Relaxed structures: Y3Sc5S8

In Y3Sc5S8, one Sc atom in 10 (site 1 of 3) was replaced by In, Er or Bi. All runs used one cell of 32 atoms, in which the atoms and the lattice relaxed.

Y3Sc5S8 (R-3m), relaxed in r2SCAN (VASP):
{"group": "R-3m", "cell": {"a": 7.543, "c": 18.536}, "sites": [["S", "6c", 0, 0, 0.2553], ["S", "18h", 0.0071, 0.5035, 0.2535], ["Sc", "3a", 0, 0, 0], ["Sc", "3b", 0, 0, 0.5], ["Sc", "9e", 0, 0.5, 0], ["Y", "9d", 0, 0.5, 0.5]]}

Y3Sc5S8 (R-3m), relaxed in PBEsol (VASP):
{"group": "R-3m", "cell": {"a": 7.447, "c": 18.319}, "sites": [["S", "6c", 0, 0, 0.2556], ["S", "18h", 0.0075, 0.5037, 0.2537], ["Sc", "3a", 0, 0, 0], ["Sc", "3b", 0, 0, 0.5], ["Sc", "9e", 0, 0.5, 0], ["Y", "9d", 0, 0.5, 0.5]]}

In substituting for Sc (site 1 of 3) in Y3Sc5S8 (R-3m), 1 in 10, relaxed in r2SCAN (VASP):
{"group": "R-3m", "cell": {"a": 7.642, "c": 37.106}, "sites": [["In", "3a", 0, 0, 0], ["S", "6c", 0, 0, 0.1273], ["S", "6c", 0, 0, 0.3723], ["S", "18h", 0.003, 0.5015, 0.8723], ["S", "18h", 0.0292, 0.5146, 0.3769], ["Sc", "3b", 0, 0, 0.5], ["Sc", "6c", 0, 0, 0.2439], ["Sc", "9d", 0, 0.5, 0.5], ["Sc", "9e", 0, 0.5, 0], ["Y", "18h", 0.0038, 0.5019, 0.2495]]}

In substituting for Sc (site 1 of 3) in Y3Sc5S8 (R-3m), 1 in 10, relaxed in PBEsol (VASP):
{"group": "R-3m", "cell": {"a": 7.546, "c": 36.638}, "sites": [["In", "3a", 0, 0, 0], ["S", "6c", 0, 0, 0.1275], ["S", "6c", 0, 0, 0.3722], ["S", "18h", 0.0029, 0.5014, 0.8721], ["S", "18h", 0.0296, 0.5148, 0.3766], ["Sc", "3b", 0, 0, 0.5], ["Sc", "6c", 0, 0, 0.2437], ["Sc", "9d", 0, 0.5, 0.5], ["Sc", "9e", 0, 0.5, 0], ["Y", "18h", 0.0033, 0.5016, 0.2495]]}

Bi substituting for Sc (site 1 of 3) in Y3Sc5S8 (R-3m), 1 in 10, relaxed in r2SCAN (VASP) (doubtful: the result may have an error that comes from the set-up or the analysis):
32
Lattice="-7.6915 0.0711 0.0125 3.9074 -6.7673 -0.0018 3.8461 -2.2878 12.3154" pbc="T T T"
Sc 0.388 -6.733 0.009
Bi 3.642 -6.316 0.002
S 0.031 -4.519 1.432
S -5.494 -1.272 1.618
S -2.15 -1.395 1.726
S -3.817 -3.981 1.913
Y -1.983 -5.685 2.894
Y 2.041 -5.713 2.922
Y 0.034 -2.236 3.046
Sc -3.863 -2.093 3.472
S 3.887 -6.775 4.696
S 0.032 -6.635 4.713
S -1.905 -3.363 4.716
S 1.922 -3.405 4.718
Sc 5.813 -7.897 6.149
Sc 1.966 -7.853 6.161
Sc 0.005 -4.455 6.161
Sc 3.859 -4.513 6.159
S -1.866 -5.594 7.602
S 1.876 -5.572 7.608
S 0.011 -2.257 7.607
S -3.837 -2.211 7.625
Sc 3.797 -6.695 8.851
Y -1.933 -3.375 9.272
Y 0.073 -6.848 9.397
Y 2.058 -3.353 9.422
S 5.412 -7.68 10.409
S 2.334 -7.83 10.596
S 3.901 -4.869 10.702
S 0.044 -4.511 10.889
Sc 1.781 -5.927 12.312
Sc 5.938 -5.924 12.312
